Relaxed structures from a DFT study of W on Al's site in Al2O3 (R-3c)

They can include metastable forms and reference structures, such as a clean host or a free molecule. Learned potentials proposed many of the starting structures, and made any amorphous part.

A periodic cell (Al31O48W, charge -5), relaxed in HSE06:
80
Lattice="-4.7595 -8.2436 0 -9.5189 0 0 -4.7595 -2.7479 -8.6638" pbc="T T T"
Al -11.733 -4.125 -8.55
Al -9.517 -8.191 -8.485
Al -14.298 -8.181 -8.376
O -13.391 -4.154 -7.944
Al -6.877 -4.109 -7.915
O -11.443 -10.575 -7.803
O -6.327 -5.778 -7.799
O -8.558 -9.674 -7.717
O -15.96 -8.412 -7.666
O -11.175 -8.185 -7.67
O -13.541 -6.684 -7.602
O -8.788 -6.742 -7.646
O -10.911 -5.451 -7.635
O -8.723 -4.209 -7.599
O -11.115 -2.656 -7.643
O -13.519 -9.505 -7.518
Al -7.139 -6.961 -6.755
Al -11.919 -6.783 -6.787
Al -9.517 -2.694 -6.753
W -5.003 -2.995 -6.516
Al -11.965 -9.475 -6.422
Al -16.662 -9.667 -6.317
Al -9.486 -5.486 -6.312
Al -14.37 -5.443 -5.848
O -7.959 -8.191 -5.607
O -15.205 -7.075 -5.586
O -10.394 -9.511 -5.465
O -12.645 -8.061 -5.474
O -10.435 -6.811 -5.471
O -12.557 -5.566 -5.456
O -7.853 -5.618 -5.49
O -8.116 -2.691 -5.5
O -15.05 -9.776 -5.44
O -10.213 -4.036 -5.445
O -12.689 -2.764 -5.413
Al -6.845 -3.941 -5.064
Al -9.499 -8.196 -4.662
Al -11.848 -4.102 -4.57
Al -14.323 -8.283 -4.453
O -5.771 -5.187 -4.256
Al -11.909 -6.863 -4.16
Al -9.462 -2.79 -4.132
Al -4.75 -2.74 -4.064
Al -7.049 -6.681 -4.021
O -6.334 -8.254 -3.435
O -13.523 -6.915 -3.411
O -8.85 -6.929 -3.378
O -8.755 -1.331 -3.399
O -11.001 -8.218 -3.285
O -11.161 -5.372 -3.299
O -8.59 -4.16 -3.256
O -3.769 -4.092 -3.276
O -6.407 -2.855 -3.261
O -4.05 -1.228 -3.344
O -11.104 -2.841 -3.25
Al -4.83 -5.568 -2.581
Al -7.233 -1.349 -2.514
O -6.688 -5.882 -2.423
Al -9.541 -5.469 -2.419
Al -2.308 -1.272 -2.372
Al -9.529 -8.226 -2.053
Al -11.915 -4.068 -1.965
Al -7.169 -4.127 -2.001
O -7.912 -8.224 -1.302
O -12.505 -8.316 -1.151
O -10.256 -6.761 -1.178
O -7.841 -2.633 -1.177
O -3.132 -2.596 -1.239
O -12.785 -5.458 -1.136
O -10.283 -4.223 -1.142
O -5.451 -4.195 -1.149
O -5.61 -1.366 -1.139
O -8.243 -5.371 -0.963
O -10.467 -1.361 -0.978
O -5.289 -6.822 -0.94
Al -7.094 -6.755 -0.686
Al -14.124 -8.332 -0.382
Al -11.838 -6.809 -0.326
Al -4.642 -2.719 -0.321
Al -9.512 -2.806 -0.201

A periodic cell (Al31O48W, charge +3), relaxed in DD-RSH-CAM:
80
Lattice="-4.7595 -8.2436 0 -9.5189 0 0 -4.7595 -2.7479 -8.6638" pbc="T T T"
Al -9.573 -8.174 -8.489
Al -7.17 -4.207 -8.489
Al -11.806 -4.11 -8.489
Al -14.276 -8.245 -8.429
O -13.334 -9.628 -7.587
O -8.676 -9.622 -7.569
O -15.945 -8.367 -7.587
O -11.186 -8.38 -7.575
O -8.806 -6.761 -7.596
O -13.55 -6.736 -7.587
O -10.967 -5.48 -7.596
O -6.183 -5.501 -7.576
O -13.507 -4.161 -7.569
O -8.776 -4.247 -7.595
O -6.365 -2.701 -7.571
O -11.179 -2.607 -7.576
Al -7.173 -6.87 -6.747
Al -11.877 -6.84 -6.747
Al -9.499 -2.781 -6.747
W -4.756 -2.75 -6.729
Al -9.517 -5.497 -6.259
Al -16.516 -9.557 -6.228
Al -12.019 -9.529 -6.227
Al -14.293 -5.65 -6.227
O -14.952 -9.734 -5.4
O -10.283 -9.744 -5.407
O -7.878 -8.157 -5.435
O -12.651 -8.088 -5.401
O -15.227 -6.917 -5.401
O -10.45 -6.868 -5.425
O -12.638 -5.589 -5.434
O -7.862 -5.621 -5.426
O -10.238 -4.004 -5.426
O -5.459 -4.039 -5.413
O -12.809 -2.711 -5.411
O -8.034 -2.749 -5.435
Al -14.276 -8.245 -4.523
Al -9.505 -8.192 -4.548
Al -11.857 -4.159 -4.548
Al -7.188 -4.14 -4.548
Al -11.901 -6.876 -4.084
Al -7.13 -6.872 -4.084
Al -9.519 -2.743 -4.084
Al -4.758 -2.747 -3.886
O -10.962 -8.247 -3.261
O -8.778 -6.986 -3.252
O -11.176 -5.39 -3.252
O -6.413 -5.374 -3.261
O -8.596 -4.113 -3.252
O -11.174 -2.869 -3.26
O -6.208 -8.247 -3.24
O -13.552 -6.985 -3.24
O -3.83 -4.136 -3.245
O -6.422 -2.86 -3.244
O -8.789 -1.256 -3.24
O -4.018 -1.251 -3.244
Al -9.517 -5.497 -2.426
Al -4.769 -5.516 -2.425
Al -7.148 -1.355 -2.425
Al -2.354 -1.376 -2.425
Al -14.276 -8.245 -1.916
Al -9.498 -8.243 -1.923
Al -11.904 -4.14 -1.923
Al -7.148 -4.108 -1.923
O -7.845 -8.368 -1.072
O -12.615 -8.342 -1.065
O -10.214 -6.76 -1.093
O -5.506 -6.76 -1.065
O -12.837 -5.511 -1.072
O -8.076 -5.471 -1.092
O -10.26 -4.264 -1.092
O -5.494 -4.229 -1.097
O -7.869 -2.616 -1.072
O -3.109 -2.65 -1.096
O -10.429 -1.392 -1.065
O -5.669 -1.372 -1.097
Al -11.835 -6.853 -0.309
Al -7.182 -6.828 -0.307
Al -9.532 -2.812 -0.309
Al -4.757 -2.75 -0.243

A periodic cell (Al31O48W, charge +2, net moment 1 μB), relaxed in DD-RSH-CAM:
80
Lattice="-4.7595 -8.2436 0 -9.5189 0 0 -4.7595 -2.7479 -8.6638" pbc="T T T"
Al -9.535 -8.192 -8.463
Al -7.171 -4.204 -8.494
Al -11.83 -4.12 -8.47
Al -14.274 -8.246 -8.432
O -13.329 -9.625 -7.584
O -8.575 -9.572 -7.617
O -11.171 -8.382 -7.57
O -15.919 -8.348 -7.585
O -13.537 -6.765 -7.587
O -8.788 -6.749 -7.593
O -10.956 -5.491 -7.595
O -6.186 -5.496 -7.583
O -13.479 -4.269 -7.592
O -8.774 -4.239 -7.594
O -6.394 -2.679 -7.607
O -11.168 -2.617 -7.579
Al -7.151 -6.862 -6.743
Al -11.87 -6.847 -6.745
Al -9.504 -2.769 -6.748
W -4.785 -2.762 -6.733
Al -16.554 -9.558 -6.26
Al -9.51 -5.495 -6.261
Al -11.998 -9.527 -6.215
Al -14.266 -5.615 -6.25
O -14.967 -9.73 -5.411
O -10.284 -9.707 -5.384
O -12.647 -8.087 -5.398
O -7.865 -8.142 -5.426
O -15.212 -6.898 -5.408
O -10.442 -6.864 -5.422
O -12.622 -5.599 -5.425
O -7.858 -5.613 -5.422
O -5.461 -4.068 -5.4
O -10.237 -4.002 -5.425
O -12.819 -2.717 -5.423
O -8.033 -2.744 -5.433
Al -9.503 -8.198 -4.556
Al -11.866 -4.149 -4.555
Al -7.171 -4.136 -4.551
Al -14.28 -8.24 -4.537
Al -11.898 -6.868 -4.082
Al -7.13 -6.868 -4.089
Al -9.517 -2.742 -4.09
Al -4.765 -2.737 -3.939
O -10.965 -8.24 -3.251
O -8.78 -6.981 -3.252
O -11.17 -5.381 -3.254
O -6.41 -5.375 -3.254
O -8.593 -4.114 -3.259
O -3.83 -4.121 -3.253
O -11.174 -2.862 -3.265
O -6.209 -8.243 -3.245
O -13.55 -6.98 -3.241
O -6.416 -2.861 -3.243
O -8.788 -1.256 -3.249
O -4.022 -1.251 -3.246
Al -9.515 -5.492 -2.422
Al -4.759 -5.505 -2.417
Al -7.146 -1.361 -2.417
Al -2.361 -1.37 -2.428
Al -14.274 -8.243 -1.922
Al -9.509 -8.238 -1.923
Al -11.893 -4.132 -1.928
Al -7.14 -4.114 -1.926
O -12.619 -8.355 -1.075
O -7.85 -8.364 -1.08
O -10.227 -6.755 -1.087
O -5.495 -6.761 -1.069
O -12.826 -5.495 -1.091
O -8.07 -5.478 -1.095
O -10.246 -4.248 -1.095
O -5.487 -4.234 -1.091
O -7.858 -2.63 -1.089
O -3.111 -2.647 -1.103
O -10.432 -1.386 -1.074
O -5.669 -1.374 -1.095
Al -11.869 -6.856 -0.282
Al -7.171 -6.833 -0.299
Al -9.508 -2.79 -0.285
Al -4.759 -2.752 -0.244

A periodic cell (Al31O48W, charge +1, net moment 2 μB), relaxed in DD-RSH-CAM:
80
Lattice="-4.7595 -8.2436 0 -9.5189 0 0 -4.7595 -2.7479 -8.6638" pbc="T T T"
Al -9.529 -8.201 -8.456
Al -7.169 -4.165 -8.457
Al -11.841 -4.129 -8.461
Al -14.275 -8.244 -8.426
O -13.368 -9.613 -7.578
O -8.536 -9.519 -7.64
O -11.169 -8.371 -7.573
O -15.908 -8.338 -7.579
O -13.543 -6.775 -7.579
O -8.788 -6.744 -7.59
O -10.961 -5.502 -7.591
O -6.196 -5.491 -7.575
O -13.476 -4.317 -7.629
O -8.797 -4.24 -7.588
O -11.176 -2.624 -7.578
O -6.508 -2.646 -7.626
Al -11.883 -6.863 -6.743
Al -7.147 -6.862 -6.742
Al -9.519 -2.762 -6.743
W -4.76 -2.759 -6.741
Al -16.589 -9.57 -6.263
Al -14.275 -5.582 -6.25
Al -9.517 -5.497 -6.261
Al -11.974 -9.574 -6.249
O -14.985 -9.733 -5.408
O -10.289 -9.711 -5.372
O -12.639 -8.112 -5.405
O -7.869 -8.136 -5.419
O -15.212 -6.893 -5.405
O -10.445 -6.868 -5.418
O -12.626 -5.607 -5.419
O -7.866 -5.617 -5.417
O -5.487 -4.072 -5.365
O -10.244 -4.008 -5.419
O -12.787 -2.721 -5.38
O -8.057 -2.75 -5.419
Al -14.279 -8.246 -4.552
Al -9.512 -8.215 -4.557
Al -11.875 -4.143 -4.555
Al -7.168 -4.137 -4.555
Al -11.899 -6.872 -4.088
Al -7.135 -6.872 -4.088
Al -9.52 -2.746 -4.09
Al -4.764 -2.752 -3.972
O -8.789 -6.983 -3.253
O -11.168 -5.382 -3.255
O -8.595 -4.124 -3.255
O -10.972 -8.242 -3.245
O -6.211 -8.246 -3.246
O -13.551 -6.985 -3.247
O -6.414 -5.386 -3.241
O -3.828 -4.123 -3.243
O -11.167 -2.862 -3.246
O -6.416 -2.867 -3.239
O -8.791 -1.258 -3.248
O -4.031 -1.257 -3.243
Al -9.517 -5.497 -2.413
Al -4.755 -5.506 -2.411
Al -7.148 -1.373 -2.413
Al -2.371 -1.369 -2.412
Al -14.276 -8.245 -1.926
Al -9.519 -8.241 -1.925
Al -11.891 -4.122 -1.926
Al -7.139 -4.128 -1.924
O -12.623 -8.358 -1.077
O -7.871 -8.364 -1.098
O -10.24 -6.755 -1.089
O -5.487 -6.763 -1.072
O -12.818 -5.486 -1.105
O -8.067 -5.495 -1.087
O -10.242 -4.243 -1.089
O -5.484 -4.236 -1.087
O -7.857 -2.643 -1.101
O -3.107 -2.639 -1.088
O -10.436 -1.376 -1.072
O -5.676 -1.378 -1.089
Al -11.882 -6.85 -0.27
Al -7.161 -6.864 -0.267
Al -9.505 -2.775 -0.267
Al -4.756 -2.751 -0.239

A periodic cell (Al31O48W, net moment 3 μB), relaxed in DD-RSH-CAM:
80
Lattice="-4.7595 -8.2436 0 -9.5189 0 0 -4.7595 -2.7479 -8.6638" pbc="T T T"
Al -14.276 -8.245 -8.424
Al -9.523 -8.21 -8.447
Al -11.864 -4.135 -8.448
Al -7.163 -4.145 -8.447
O -13.391 -9.604 -7.577
O -8.497 -9.473 -7.64
O -11.169 -8.362 -7.579
O -15.895 -8.33 -7.577
O -13.542 -6.798 -7.578
O -8.785 -6.739 -7.59
O -10.96 -5.509 -7.591
O -6.207 -5.495 -7.58
O -13.469 -4.392 -7.64
O -8.805 -4.24 -7.59
O -11.173 -2.631 -7.58
O -6.583 -2.624 -7.64
Al -11.889 -6.871 -6.743
Al -7.14 -6.865 -6.743
Al -9.52 -2.755 -6.743
W -4.756 -2.75 -6.735
Al -16.611 -9.583 -6.264
Al -11.95 -9.597 -6.264
Al -14.268 -5.555 -6.264
Al -9.517 -5.497 -6.264
O -14.987 -9.731 -5.407
O -12.636 -8.12 -5.407
O -7.866 -8.129 -5.413
O -15.206 -6.887 -5.407
O -10.443 -6.865 -5.417
O -12.619 -5.613 -5.413
O -7.869 -5.617 -5.417
O -10.238 -4.012 -5.417
O -8.064 -2.753 -5.413
O -10.317 -9.677 -5.343
O -5.498 -4.101 -5.344
O -12.735 -2.716 -5.343
Al -14.276 -8.245 -4.558
Al -9.519 -8.219 -4.559
Al -11.873 -4.135 -4.558
Al -7.159 -4.138 -4.558
Al -11.9 -6.871 -4.093
Al -7.135 -6.874 -4.092
Al -9.514 -2.745 -4.093
Al -4.757 -2.749 -4.035
O -8.793 -6.98 -3.257
O -11.164 -5.38 -3.257
O -8.593 -4.129 -3.258
O -10.98 -8.232 -3.231
O -6.211 -8.246 -3.246
O -13.549 -6.984 -3.246
O -6.417 -5.395 -3.231
O -3.825 -4.118 -3.244
O -11.153 -2.861 -3.23
O -6.409 -2.871 -3.243
O -8.789 -1.258 -3.247
O -4.037 -1.256 -3.244
Al -9.516 -5.497 -2.41
Al -4.748 -5.5 -2.412
Al -7.143 -1.382 -2.412
Al -2.379 -1.367 -2.412
Al -14.276 -8.245 -1.913
Al -9.529 -8.243 -1.93
Al -11.888 -4.114 -1.93
Al -7.133 -4.135 -1.93
O -12.625 -8.363 -1.073
O -7.885 -8.361 -1.118
O -10.246 -6.753 -1.09
O -5.483 -6.759 -1.074
O -12.811 -5.479 -1.118
O -8.066 -5.501 -1.09
O -10.238 -4.24 -1.09
O -5.48 -4.236 -1.087
O -7.854 -2.654 -1.119
O -3.109 -2.635 -1.087
O -10.442 -1.373 -1.073
O -5.682 -1.38 -1.087
Al -7.162 -6.878 -0.259
Al -11.89 -6.847 -0.258
Al -9.498 -2.768 -0.258
Al -4.757 -2.75 -0.239

A periodic cell (Al31O48W, charge -1, net moment 2 μB), relaxed in DD-RSH-CAM:
80
Lattice="-4.7595 -8.2436 0 -9.5189 0 0 -4.7595 -2.7479 -8.6638" pbc="T T T"
Al -14.276 -8.245 -8.428
Al -9.518 -8.234 -8.433
Al -11.886 -4.127 -8.433
Al -7.145 -4.129 -8.432
O -13.395 -9.597 -7.58
O -8.481 -9.467 -7.625
O -15.887 -8.33 -7.58
O -11.18 -8.34 -7.602
O -13.546 -6.805 -7.58
O -8.789 -6.741 -7.595
O -10.959 -5.504 -7.595
O -6.221 -5.516 -7.602
O -13.471 -4.409 -7.624
O -8.8 -4.242 -7.594
O -11.148 -2.632 -7.603
O -6.596 -2.614 -7.624
Al -11.896 -6.866 -6.743
Al -7.141 -6.873 -6.743
Al -9.512 -2.753 -6.743
W -4.756 -2.751 -6.593
Al -16.612 -9.593 -6.273
Al -11.941 -9.594 -6.272
Al -14.276 -5.547 -6.272
Al -9.517 -5.497 -6.272
O -14.966 -9.725 -5.413
O -12.651 -8.105 -5.413
O -7.867 -8.126 -5.411
O -15.211 -6.907 -5.413
O -10.45 -6.84 -5.415
O -12.617 -5.614 -5.411
O -7.887 -5.636 -5.415
O -10.213 -4.019 -5.416
O -8.066 -2.755 -5.41
O -10.4 -9.544 -5.337
O -5.573 -4.239 -5.338
O -12.576 -2.711 -5.34
Al -14.276 -8.245 -4.562
Al -9.528 -8.201 -4.565
Al -7.17 -4.156 -4.565
Al -11.852 -4.136 -4.566
Al -11.909 -6.867 -4.098
Al -7.134 -6.884 -4.098
Al -9.507 -2.74 -4.098
Al -4.759 -2.749 -4.103
O -8.797 -6.979 -3.258
O -11.161 -5.377 -3.258
O -8.592 -4.133 -3.258
O -3.824 -4.112 -3.264
O -6.405 -2.875 -3.263
O -4.043 -1.258 -3.263
O -6.211 -8.253 -3.244
O -10.991 -8.209 -3.208
O -13.556 -6.98 -3.244
O -6.431 -5.417 -3.208
O -11.127 -2.863 -3.208
O -8.783 -1.255 -3.244
Al -9.517 -5.497 -2.405
Al -4.75 -5.49 -2.415
Al -7.135 -1.385 -2.415
Al -2.387 -1.373 -2.415
Al -14.276 -8.245 -1.898
Al -9.534 -8.242 -1.936
Al -11.885 -4.109 -1.936
Al -7.131 -4.14 -1.935
O -12.625 -8.366 -1.071
O -7.889 -8.36 -1.124
O -5.48 -6.758 -1.071
O -10.248 -6.749 -1.092
O -12.808 -5.476 -1.125
O -8.068 -5.505 -1.091
O -10.234 -4.24 -1.091
O -5.477 -4.236 -1.095
O -7.853 -2.659 -1.125
O -3.112 -2.632 -1.096
O -10.445 -1.371 -1.07
O -5.683 -1.384 -1.095
Al -11.897 -6.85 -0.246
Al -7.155 -6.882 -0.246
Al -9.498 -2.759 -0.246
Al -4.757 -2.75 -0.244

A periodic cell (Al31O48W, charge -2, net moment 1 μB), relaxed in DD-RSH-CAM:
80
Lattice="-4.7595 -8.2436 0 -9.5189 0 0 -4.7595 -2.7479 -8.6638" pbc="T T T"
Al -14.253 -8.21 -8.444
Al -9.518 -8.158 -8.423
Al -11.809 -4.116 -8.44
Al -7.16 -4.134 -8.424
O -13.405 -9.552 -7.605
O -8.393 -9.317 -7.636
O -15.834 -8.277 -7.603
O -11.174 -8.304 -7.589
O -13.523 -6.8 -7.604
O -8.757 -6.69 -7.604
O -10.928 -5.494 -7.606
O -6.196 -5.487 -7.587
O -13.394 -4.475 -7.647
O -8.806 -4.209 -7.605
O -11.135 -2.597 -7.586
O -6.688 -2.583 -7.648
W -4.708 -2.711 -6.846
Al -11.893 -6.842 -6.742
Al -7.101 -6.848 -6.743
Al -9.498 -2.7 -6.742
Al -11.902 -9.572 -6.268
Al -14.249 -5.49 -6.255
Al -9.495 -5.464 -6.287
Al -16.619 -9.566 -6.249
O -7.869 -8.077 -5.454
O -12.573 -5.565 -5.457
O -8.044 -2.745 -5.461
O -14.974 -9.707 -5.431
O -10.291 -9.633 -5.366
O -12.602 -8.087 -5.431
O -15.19 -6.839 -5.429
O -10.414 -6.827 -5.434
O -7.857 -5.579 -5.434
O -5.496 -4.066 -5.364
O -10.215 -3.99 -5.433
O -12.689 -2.69 -5.34
Al -9.503 -8.195 -4.581
Al -11.852 -4.096 -4.578
Al -7.13 -4.104 -4.584
Al -14.254 -8.211 -4.396
Al -11.886 -6.833 -4.125
Al -7.115 -6.848 -4.124
Al -9.485 -2.709 -4.125
Al -4.731 -2.719 -4.122
O -6.279 -8.218 -3.366
O -13.489 -6.871 -3.367
O -8.718 -1.3 -3.367
O -8.786 -6.942 -3.283
O -11.13 -5.34 -3.284
O -8.569 -4.109 -3.284
O -3.804 -4.083 -3.265
O -6.382 -2.839 -3.269
O -4.02 -1.225 -3.267
O -10.963 -8.197 -3.242
O -6.397 -5.367 -3.241
O -11.122 -2.828 -3.233
Al -4.705 -5.543 -2.452
Al -7.198 -1.33 -2.459
Al -2.302 -1.277 -2.454
Al -9.494 -5.464 -2.437
Al -9.512 -8.234 -1.967
Al -11.885 -4.065 -1.965
Al -7.087 -4.094 -1.969
O -12.779 -5.448 -1.151
O -7.835 -2.629 -1.151
O -7.869 -8.32 -1.15
O -10.213 -6.723 -1.114
O -5.507 -6.664 -1.052
O -8.049 -5.457 -1.115
O -10.223 -4.216 -1.115
O -5.455 -4.197 -1.095
O -3.094 -2.603 -1.092
O -5.655 -1.356 -1.095
O -12.533 -8.323 -1.049
O -10.451 -1.405 -1.047
Al -14.26 -8.209 -0.652
Al -4.733 -2.721 -0.267
Al -11.819 -6.763 -0.236
Al -7.207 -6.829 -0.239
Al -9.461 -2.798 -0.24

A periodic cell (Al31O48W, charge -3), relaxed in DD-RSH-CAM:
80
Lattice="-4.7595 -8.2436 0 -9.5189 0 0 -4.7595 -2.7479 -8.6638" pbc="T T T"
Al -14.244 -8.29 -8.437
Al -9.497 -8.239 -8.433
Al -7.133 -4.163 -8.408
Al -12.095 -3.905 -7.915
O -13.723 -4.58 -7.751
O -6.315 -5.619 -7.67
O -13.305 -9.625 -7.58
O -8.435 -9.436 -7.602
O -11.133 -8.373 -7.579
O -15.869 -8.285 -7.587
O -13.535 -6.904 -7.575
O -8.857 -6.726 -7.597
O -8.807 -4.24 -7.573
O -6.469 -2.671 -7.574
O -10.988 -2.487 -7.615
O -11.041 -5.462 -7.547
Al -7.208 -6.85 -6.757
Al -11.917 -6.933 -6.724
Al -9.446 -2.722 -6.717
W -4.491 -2.912 -6.496
Al -16.539 -9.482 -6.284
Al -14.33 -5.601 -6.324
Al -9.569 -5.478 -6.257
Al -11.827 -9.665 -6.242
O -5.737 -4.339 -5.506
O -14.895 -9.691 -5.41
O -12.581 -8.199 -5.389
O -7.866 -8.038 -5.429
O -15.202 -6.938 -5.4
O -10.438 -6.86 -5.401
O -12.656 -5.79 -5.412
O -7.941 -5.627 -5.413
O -10.316 -3.978 -5.436
O -8.064 -2.764 -5.404
O -10.254 -9.614 -5.328
Al -12.209 -4.031 -5.141
O -12.515 -2.256 -5.085
Al -7.181 -4.158 -4.585
Al -14.219 -8.254 -4.539
Al -9.497 -8.194 -4.537
Al -11.869 -6.857 -4.058
Al -7.114 -6.888 -4.108
Al -9.569 -2.758 -4.067
Al -4.713 -2.674 -4.045
O -8.604 -4.17 -3.298
O -3.831 -4.117 -3.302
O -6.384 -2.89 -3.278
O -10.987 -8.231 -3.187
O -6.207 -8.246 -3.231
O -13.538 -6.996 -3.222
O -8.772 -6.984 -3.246
O -11.141 -5.449 -3.199
O -6.417 -5.431 -3.216
O -8.77 -1.255 -3.206
O -4.045 -1.2 -3.176
O -11.074 -2.814 -3.107
Al -9.524 -5.525 -2.417
Al -4.739 -5.486 -2.421
Al -2.371 -1.374 -2.381
Al -7.125 -1.425 -2.278
Al -11.873 -4.122 -2.079
Al -7.135 -4.17 -1.959
Al -14.26 -8.264 -1.884
Al -9.526 -8.267 -1.9
O -7.913 -2.749 -1.216
O -7.866 -8.359 -1.069
O -10.221 -6.77 -1.072
O -5.46 -6.77 -1.06
O -12.812 -5.471 -1.133
O -8.038 -5.544 -1.096
O -10.232 -4.303 -1.123
O -5.492 -4.245 -1.093
O -3.141 -2.644 -1.107
O -10.467 -1.367 -1.077
O -5.657 -1.393 -1.117
O -12.634 -8.383 -0.978
Al -9.531 -2.832 -0.383
Al -4.809 -2.718 -0.253
Al -7.111 -6.912 -0.209
Al -11.879 -6.829 -0.247

A periodic cell (Al31O48W, charge -4, net moment 1 μB), relaxed in DD-RSH-CAM:
80
Lattice="-4.7595 -8.2436 0 -9.5189 0 0 -4.7595 -2.7479 -8.6638" pbc="T T T"
Al -9.568 -8.219 -8.499
Al -11.921 -4.136 -8.472
Al -7.151 -4.075 -8.482
Al -14.336 -8.266 -8.391
O -8.659 -9.516 -7.804
O -11.079 -2.697 -7.771
O -6.281 -5.558 -7.69
O -13.531 -4.455 -7.732
O -13.4 -9.596 -7.597
O -15.964 -8.36 -7.58
O -11.211 -8.316 -7.647
O -13.571 -6.846 -7.566
O -8.834 -6.742 -7.625
O -11.001 -5.513 -7.612
O -8.821 -4.245 -7.615
O -6.563 -2.581 -7.618
Al -11.94 -6.892 -6.751
Al -7.187 -6.912 -6.784
Al -9.574 -2.722 -6.779
W -4.564 -2.764 -6.507
Al -14.337 -5.555 -6.378
Al -11.941 -9.631 -6.304
Al -9.569 -5.472 -6.29
Al -16.798 -9.701 -5.845
O -14.942 -9.693 -5.483
O -12.671 -5.669 -5.451
O -5.711 -4.259 -5.548
O -10.324 -3.984 -5.456
O -10.416 -9.531 -5.403
O -12.652 -8.126 -5.446
O -7.936 -8.066 -5.375
O -15.253 -6.911 -5.449
O -10.479 -6.821 -5.429
O -7.942 -5.628 -5.449
O -8.115 -2.765 -5.441
Al -12.253 -3.881 -5.132
Al -14.267 -8.242 -4.606
Al -7.184 -4.135 -4.635
Al -9.612 -8.191 -4.539
O -12.038 -2.283 -4.255
Al -7.169 -6.864 -4.116
Al -11.917 -6.767 -4.091
Al -9.596 -2.788 -4.07
Al -4.661 -2.687 -4.014
O -6.226 -8.245 -3.274
O -13.578 -6.964 -3.285
O -8.811 -6.95 -3.255
O -6.419 -5.401 -3.271
O -8.564 -4.173 -3.307
O -6.403 -2.864 -3.312
O -8.787 -1.228 -3.298
O -11.051 -8.169 -3.24
O -11.134 -5.424 -3.187
O -3.845 -4.132 -3.223
O -4.194 -1.146 -3.17
O -10.672 -2.899 -2.669
Al -2.362 -1.512 -2.614
Al -7.161 -1.365 -2.46
Al -9.524 -5.509 -2.379
Al -4.752 -5.484 -2.438
Al -11.838 -4.167 -2.013
Al -7.149 -4.144 -1.999
Al -14.308 -8.224 -1.929
Al -9.551 -8.232 -1.891
O -5.539 -6.721 -1.165
O -7.898 -2.677 -1.198
O -3.135 -2.621 -1.156
O -12.651 -8.378 -1.122
O -7.924 -8.329 -1.085
O -10.257 -6.778 -1.072
O -12.831 -5.473 -1.142
O -8.049 -5.509 -1.127
O -5.512 -4.215 -1.123
O -5.726 -1.423 -1.137
O -10.224 -4.366 -0.986
O -10.448 -1.237 -0.99
Al -9.582 -2.749 -0.395
Al -7.171 -6.875 -0.26
Al -4.756 -2.74 -0.278
Al -11.931 -6.864 -0.156

A periodic cell (Al31O48W, charge -5), relaxed in DD-RSH-CAM:
80
Lattice="-4.7595 -8.2436 0 -9.5189 0 0 -4.7595 -2.7479 -8.6638" pbc="T T T"
Al -9.522 -8.188 -8.489
Al -11.73 -4.119 -8.549
Al -14.286 -8.188 -8.376
O -13.397 -4.141 -7.968
Al -6.869 -4.111 -7.874
O -11.439 -10.582 -7.807
O -6.34 -5.778 -7.804
O -8.551 -9.678 -7.738
O -15.953 -8.414 -7.67
O -11.175 -8.181 -7.666
O -8.791 -6.741 -7.653
O -13.532 -6.69 -7.624
O -10.914 -5.446 -7.632
O -8.715 -4.214 -7.592
O -11.105 -2.656 -7.638
O -13.518 -9.509 -7.509
Al -7.136 -6.964 -6.755
Al -11.921 -6.781 -6.79
Al -9.513 -2.692 -6.744
W -4.99 -2.993 -6.506
Al -11.959 -9.466 -6.435
Al -16.657 -9.675 -6.321
Al -9.485 -5.486 -6.314
Al -14.371 -5.445 -5.789
O -7.961 -8.203 -5.627
O -15.205 -7.068 -5.584
O -10.401 -9.496 -5.475
O -12.64 -8.055 -5.481
O -10.435 -6.807 -5.473
O -7.858 -5.63 -5.49
O -8.116 -2.699 -5.498
O -15.048 -9.778 -5.442
O -12.558 -5.571 -5.449
O -10.207 -4.036 -5.438
O -12.667 -2.766 -5.409
Al -6.849 -3.935 -5.043
Al -9.498 -8.194 -4.677
Al -11.843 -4.104 -4.57
Al -14.33 -8.286 -4.456
Al -11.91 -6.865 -4.167
O -5.792 -5.192 -4.243
Al -9.46 -2.791 -4.132
Al -4.745 -2.738 -4.051
Al -7.053 -6.675 -4.006
O -6.34 -8.253 -3.441
O -13.529 -6.905 -3.43
O -8.852 -6.929 -3.382
O -8.751 -1.332 -3.411
O -4.065 -1.224 -3.353
O -11.009 -8.217 -3.284
O -11.162 -5.37 -3.3
O -3.769 -4.096 -3.281
O -6.408 -2.858 -3.256
O -8.591 -4.161 -3.243
O -11.1 -2.843 -3.249
Al -4.83 -5.564 -2.586
Al -7.238 -1.352 -2.515
O -6.678 -5.879 -2.416
Al -9.549 -5.469 -2.416
Al -2.313 -1.271 -2.366
Al -9.537 -8.225 -2.064
Al -11.914 -4.069 -1.968
Al -7.175 -4.128 -1.988
O -7.916 -8.216 -1.328
O -3.144 -2.604 -1.262
O -10.26 -6.762 -1.187
O -7.84 -2.631 -1.18
O -12.498 -8.317 -1.144
O -12.784 -5.458 -1.138
O -10.281 -4.226 -1.142
O -5.45 -4.197 -1.145
O -5.607 -1.363 -1.133
O -8.248 -5.393 -0.97
O -10.477 -1.346 -0.952
O -5.293 -6.824 -0.927
Al -7.09 -6.767 -0.707
Al -14.11 -8.325 -0.385
Al -11.832 -6.803 -0.328
Al -4.638 -2.718 -0.323
Al -9.524 -2.804 -0.188
